Crystal record: SnPb3Cl8 (Cm)

SnPb3Cl8 was derived from PbCl2 (P21/m) by replacing 25% of the Pb by Sn in an ordered pattern.

Method
Our DFT code relaxed the cell in r2SCAN, with our DFT code's soft PAW datasets, plane waves to 500 eV, Gaussian smearing of 0.02 eV. That geometry also served for the hybrid HSE06 (our DFT code). A copy was also relaxed with PBEsol (our DFT code).

Computing times, on virtual CPUs of a shared AMD EPYC server
Method | k-points | One run
r2SCAN (our DFT code) | 4×4×4 | 1.8 min on 1 CPU
PBEsol (our DFT code) | 4×4×4 | 55 s on 1 CPU
TM (VASP) | 4×4×4 | not given
mBJ (VASP) | 4×4×4 | not given
HSE06 (our DFT code) | 2×2×2 | 60 s on 1 CPU
One run is the wall time to compute the 12-atom cell from scratch, at fixed geometry with those k-points, plus any analysis of its bands, orbitals and charges, which differs between methods.

Spin-orbit coupling is left out of the properties listed below, though the crystal holds Pb.

Structure
The crystal is monoclinic (Cm). Its primitive cell in fractional coordinates:
a, b, c = 7.137, 7.137, 7.829 Å; α, β, γ = 107.88°, 107.88°, 77.02°
Cl 0.2335 0.4835 0.4285
Cl 0.7349 0.9849 0.4388
Cl 0.2627 0.0326 0.5685
Cl 0.7826 0.5127 0.5685
Cl 0.4775 0.7275 0.9282
Cl 0.9682 0.2182 0.9295
Cl 0.0374 0.7596 0.075
Cl 0.5096 0.2874 0.075
Sn 0.4128 0.6628 0.2573
Pb 0.9293 0.1793 0.2912
Pb 0.0752 0.8263 0.7197
Pb 0.5763 0.3252 0.7197

Properties
Property | Method and value
Band gap (eV) | r2SCAN gives 3.36, HSE06 gives 3.87, PBEsol gives 2.85
Formation energy (eV/atom) | r2SCAN gives −1.322, PBEsol gives −1.163
Volume per atom (Å³) | r2SCAN gives 29.79, PBEsol gives 28.59
Mean static permittivity | r2SCAN gives 24.0, PBEsol gives 21.2
Bulk modulus (GPa) | PBEsol gives 24

In r2SCAN the gap is indirect; the valence edge is mainly Cl p and Sn s.

Stability
At 0 K, r2SCAN finds no imaginary vibration at the zone centre. Its r2SCAN energy of mixing from PbCl2 and SnCl2 in the P21/m structure is +3 meV/atom.